Relaxed structures: Ag5CuSn2

A uniaxial stress strained Ag5CuSn2 along [100]. Positive strain is tensile. Indices refer to the conventional cell of the ordered crystal (Pmm2). The atoms and the rest of the lattice relaxed, so that the only stress is the imposed one.

Ag5CuSn2 (Pmm2), -1.5% uniaxial strain along [100], relaxed in PBEsol (VASP):
{"group": "Pmm2", "cell": {"a": 4.641, "b": 5.844, "c": 5.137}, "sites": [["Ag", "1b", 0, 0.5, 0.3216], ["Ag", "2g", 0, 0.2449, 0.8359], ["Ag", "2h", 0.5, 0.2432, 0.1588], ["Cu", "1c", 0.5, 0, 0.6717], ["Sn", "1a", 0, 0, 0.3508], ["Sn", "1d", 0.5, 0.5, 0.6666]]}

Ag5CuSn2 (Pmm2), -3% uniaxial strain along [100], relaxed in PBEsol (VASP):
{"group": "Pmm2", "cell": {"a": 4.571, "b": 5.845, "c": 5.212}, "sites": [["Ag", "1b", 0, 0.5, 0.3197], ["Ag", "2g", 0, 0.2441, 0.836], ["Ag", "2h", 0.5, 0.2435, 0.1575], ["Cu", "1c", 0.5, 0, 0.6749], ["Sn", "1a", 0, 0, 0.3547], ["Sn", "1d", 0.5, 0.5, 0.6638]]}

Ag5CuSn2 (Pmm2), -4.5% uniaxial strain along [100], relaxed in PBEsol (VASP):
{"group": "Pmm2", "cell": {"a": 4.5, "b": 5.853, "c": 5.289}, "sites": [["Ag", "1b", 0, 0.5, 0.3174], ["Ag", "2g", 0, 0.2435, 0.8359], ["Ag", "2h", 0.5, 0.2435, 0.1563], ["Cu", "1c", 0.5, 0, 0.6787], ["Sn", "1a", 0, 0, 0.3587], ["Sn", "1d", 0.5, 0.5, 0.6607]]}

Ag5CuSn2 (Pmm2), -4.5% uniaxial strain along [100], other dimensions held, relaxed in PBEsol (VASP):
{"group": "Pmm2", "cell": {"a": 4.5, "b": 5.822, "c": 5.1}, "sites": [["Ag", "1b", 0, 0.5, 0.3218], ["Ag", "2g", 0, 0.2434, 0.8345], ["Ag", "2h", 0.5, 0.2432, 0.1599], ["Cu", "1c", 0.5, 0, 0.6705], ["Sn", "1a", 0, 0, 0.3512], ["Sn", "1d", 0.5, 0.5, 0.6678]]}
